Relaxed structures: Sr2SnGe2

One point defect at a time was put into Sr2SnGe2: Ge vacancy; Ge-on-Sn antisite; Sr interstitial. The perfect cell has 30 atoms. Its lattice was held, and the atoms relaxed.

Sr2SnGe2 (P4/mbm), relaxed in r2SCAN:
{"group": "P4/mbm", "cell": {"a": 7.655, "c": 4.739}, "sites": [["Ge", "4h", 0.1152, 0.3848, 0.5], ["Sn", "2b", 0, 0, 0.5], ["Sr", "4g", 0.1797, 0.6797, 0]]}

Sr2SnGe2 (P4/mbm), relaxed in PBEsol:
{"group": "P4/mbm", "cell": {"a": 7.544, "c": 4.699}, "sites": [["Ge", "4h", 0.118, 0.382, 0.5], ["Sn", "2b", 0, 0, 0.5], ["Sr", "4g", 0.1781, 0.6781, 0]]}

A neutral Ge vacancy in Sr2SnGe2 (P4/mbm), 30-atom cell, relaxed in r2SCAN:
{"group": "Amm2", "cell": {"a": 14.216, "b": 10.826, "c": 10.826}, "sites": [["Ge", "2a", 0, 0, 0.1104], ["Ge", "4c", 0.3282, 0, 0.8834], ["Ge", "4c", 0.3356, 0, 0.1144], ["Ge", "4d", 0, 0.1141, 0.4921], ["Ge", "8f", 0.332, 0.1151, 0.5073], ["Sn", "4d", 0, 0.224, 0.2509], ["Sn", "8f", 0.3331, 0.247, 0.7484], ["Sr", "2b", 0.5, 0, 0.3225], ["Sr", "2b", 0.5, 0, 0.6812], ["Sr", "4c", 0.1601, 0, 0.679], ["Sr", "4c", 0.1721, 0, 0.3197], ["Sr", "4e", 0.5, 0.1791, 0.9984], ["Sr", "8f", 0.1664, 0.1815, 0.0013]]}

A neutral Ge vacancy in Sr2SnGe2 (P4/mbm), 30-atom cell, relaxed in PBEsol:
{"group": "Amm2", "cell": {"a": 14.097, "b": 10.668, "c": 10.668}, "sites": [["Ge", "2a", 0, 0, 0.1099], ["Ge", "4c", 0.3299, 0, 0.8816], ["Ge", "4c", 0.3344, 0, 0.1172], ["Ge", "4d", 0, 0.1172, 0.4969], ["Ge", "8f", 0.3319, 0.1176, 0.5046], ["Sn", "4d", 0, 0.2299, 0.2479], ["Sn", "8f", 0.3332, 0.2496, 0.7499], ["Sr", "2b", 0.5, 0, 0.3236], ["Sr", "2b", 0.5, 0, 0.6796], ["Sr", "4c", 0.1613, 0, 0.6793], ["Sr", "4c", 0.1693, 0, 0.3207], ["Sr", "4e", 0.5, 0.178, 0.9993], ["Sr", "8f", 0.1663, 0.18, 0.0003]]}

A neutral Ge-on-Sn antisite in Sr2SnGe2 (P4/mbm), 30-atom cell, relaxed in r2SCAN (doubtful: the cell's symmetry or starting geometry may have kept it from a lower structure):
{"group": "P4/m", "cell": {"a": 7.655, "c": 14.216}, "sites": [["Ge", "1a", 0, 0, 0], ["Ge", "4j", 0.1123, 0.381, 0], ["Ge", "8l", 0.1157, 0.3854, 0.3329], ["Sn", "1c", 0.5, 0.5, 0], ["Sn", "2g", 0, 0, 0.3328], ["Sn", "2h", 0.5, 0.5, 0.333], ["Sr", "4k", 0.1791, 0.6803, 0.5], ["Sr", "8l", 0.1783, 0.6819, 0.1654]]}

A neutral Ge-on-Sn antisite in Sr2SnGe2 (P4/mbm), 30-atom cell, relaxed in PBEsol (doubtful: the cell's symmetry or starting geometry may have kept it from a lower structure):
{"group": "P4/m", "cell": {"a": 7.544, "c": 14.097}, "sites": [["Ge", "1a", 0, 0, 0], ["Ge", "4j", 0.1142, 0.3772, 0], ["Ge", "8l", 0.1184, 0.3826, 0.3329], ["Sn", "1c", 0.5, 0.5, 0], ["Sn", "2g", 0, 0, 0.3326], ["Sn", "2h", 0.5, 0.5, 0.333], ["Sr", "4k", 0.1775, 0.6787, 0.5], ["Sr", "8l", 0.1772, 0.6797, 0.1655]]}

A neutral Sr interstitial in Sr2SnGe2 (P4/mbm), 30-atom cell, relaxed in r2SCAN (doubtful: the cell's symmetry or starting geometry may have kept it from a lower structure):
{"group": "P4/m", "cell": {"a": 7.655, "c": 14.216}, "sites": [["Ge", "4k", 0.1135, 0.3807, 0.5], ["Ge", "8l", 0.1032, 0.3619, 0.1637], ["Sn", "1b", 0, 0, 0.5], ["Sn", "1d", 0.5, 0.5, 0.5], ["Sn", "2g", 0, 0, 0.2199], ["Sn", "2h", 0.5, 0.5, 0.1738], ["Sr", "1a", 0, 0, 0], ["Sr", "4j", 0.2047, 0.6205, 0], ["Sr", "8l", 0.1862, 0.6661, 0.3351]]}

A neutral Sr interstitial in Sr2SnGe2 (P4/mbm), 30-atom cell, relaxed in PBEsol (doubtful: the cell's symmetry or starting geometry may have kept it from a lower structure):
{"group": "P4/m", "cell": {"a": 7.544, "c": 14.097}, "sites": [["Ge", "4k", 0.1154, 0.3781, 0.5], ["Ge", "8l", 0.1046, 0.3581, 0.1634], ["Sn", "1b", 0, 0, 0.5], ["Sn", "1d", 0.5, 0.5, 0.5], ["Sn", "2g", 0, 0, 0.2236], ["Sn", "2h", 0.5, 0.5, 0.1741], ["Sr", "1a", 0, 0, 0], ["Sr", "4j", 0.2047, 0.619, 0], ["Sr", "8l", 0.1859, 0.6636, 0.335]]}
